Relaxed structures: HfTiGe2

Biaxial strain was applied to HfTiGe2 in the (001) plane. Positive strain is tensile. Indices refer to the conventional cell of the ordered crystal (Pmma). The atoms and the rest of the lattice relaxed, so that the only stress is the imposed one.

HfTiGe2 (Pmma), relaxed in PBE (VASP):
{"group": "Pmma", "cell": {"a": 7.615, "b": 3.834, "c": 4.831}, "sites": [["Ge", "2a", 0, 0, 0], ["Ge", "2d", 0, 0.5, 0.5], ["Hf", "2e", 0.25, 0, 0.5064], ["Ti", "2f", 0.25, 0.5, 0.006]]}

HfTiGe2 (Pmma), -1.5% biaxial strain in the (001) plane, relaxed in PBE (VASP):
{"group": "Pmma", "cell": {"a": 7.502, "b": 3.776, "c": 4.904}, "sites": [["Ge", "2a", 0, 0, 0], ["Ge", "2d", 0, 0.5, 0.5], ["Hf", "2e", 0.25, 0, 0.5095], ["Ti", "2f", 0.25, 0.5, 0.0087]]}

HfTiGe2 (Pmma), -0.75% biaxial strain in the (001) plane, relaxed in PBE (VASP):
{"group": "Pmma", "cell": {"a": 7.559, "b": 3.805, "c": 4.868}, "sites": [["Ge", "2a", 0, 0, 0], ["Ge", "2d", 0, 0.5, 0.5], ["Hf", "2e", 0.25, 0, 0.5069], ["Ti", "2f", 0.25, 0.5, 0.0064]]}

HfTiGe2 (Pmma), +0.75% biaxial strain in the (001) plane, relaxed in PBE (VASP):
{"group": "Pmma", "cell": {"a": 7.673, "b": 3.863, "c": 4.791}, "sites": [["Ge", "2a", 0, 0, 0], ["Ge", "2d", 0, 0.5, 0.5], ["Hf", "2e", 0.25, 0, 0.5061], ["Ti", "2f", 0.25, 0.5, 0.0059]]}

HfTiGe2 (Pmma), +1.5% biaxial strain in the (001) plane, relaxed in PBE (VASP):
{"group": "Pmma", "cell": {"a": 7.73, "b": 3.891, "c": 4.746}, "sites": [["Ge", "2a", 0, 0, 0], ["Ge", "2d", 0, 0.5, 0.5], ["Hf", "2e", 0.25, 0, 0.5064], ["Ti", "2f", 0.25, 0.5, 0.0063]]}

HfTiGe2 (Pmma), +1.5% biaxial strain in the (001) plane, other dimensions held, relaxed in PBE (VASP):
{"group": "Pmma", "cell": {"a": 7.73, "b": 3.891, "c": 4.831}, "sites": [["Ge", "2a", 0, 0, 0], ["Ge", "2d", 0, 0.5, 0.5], ["Hf", "2e", 0.25, 0, 0.5059], ["Ti", "2f", 0.25, 0.5, 0.0057]]}
